Tetragonal Zr2Sn2FeCo from first principles

Zr2Sn2FeCo was derived from Ta4FeCo (I422) by making a 1 + 1 superlattice of Ta and Zr (001) planes, then replacing Ta by Sn.

PBEsol: plane-wave DFT (VASP), gave the structure
PET-OMat-S: machine-learned potential, relaxed for itself
r2SCAN: meta-GGA DFT (VASP), relaxed for itself
MS1: meta-GGA DFT (VASP), relaxed for itself

Computing times, on virtual CPUs of a shared Intel Xeon server
Method | k-points | One run
PBEsol (VASP) | 6×5×5 | 3.3 min on 4 CPUs
r2SCAN (VASP) | 6×5×5 | 3.5 min on 16 CPUs
MS1 (VASP) | 6×5×5 | 4.5 min on 16 CPUs
PET-OMat-S | n/a | under 1 s on 1 CPU
One run is the wall time to compute the 12-atom cell from scratch, at fixed geometry with those k-points, plus any analysis of its bands, orbitals and charges, which differs between methods.

MS1 is a meta-GGA “made simple”, with one fitted parameter. The density of states is a broadened average over interpolated bands, and can be 20% or more from the value at the Fermi level itself. The spins were started parallel, and another order may lie lower.

Property | Method and value
Formation energy (eV/atom) | PBEsol gives −0.432, PET-OMat-S gives −0.372
Spin moment per atom (μB) | PBEsol gives 0.21, r2SCAN gives 0.51, MS1 gives 0.37
Volume per atom (Å³) | PBEsol gives 17.34, PET-OMat-S gives 18.16
Bulk modulus (GPa) | PET-OMat-S gives 110
Density of states within 0.4 eV of E_F (states/eV per atom) | PBEsol gives 0.71, r2SCAN gives 0.65, MS1 gives 0.65

It has no band gap in PBEsol, and the states at the Fermi level are mainly Fe d and Zr d.

At 0 K, PET-OMat-S finds no imaginary vibration in a supercell of 24 atoms.

data_Zr2Sn2FeCo
_symmetry_space_group_name_H-M 'P4212'
_symmetry_Int_Tables_number 90
_cell_length_a 6.531
_cell_length_b 6.531
_cell_length_c 4.877
_cell_angle_alpha 90
_cell_angle_beta 90
_cell_angle_gamma 90
loop_
_atom_site_label
_atom_site_fract_x
_atom_site_fract_y
_atom_site_fract_z
Fe1 0 0.5 0.2748
Co1 0.5 0 0.2656
Zr1 0.3299 0.3299 0
Sn1 0.1536 0.1536 0.5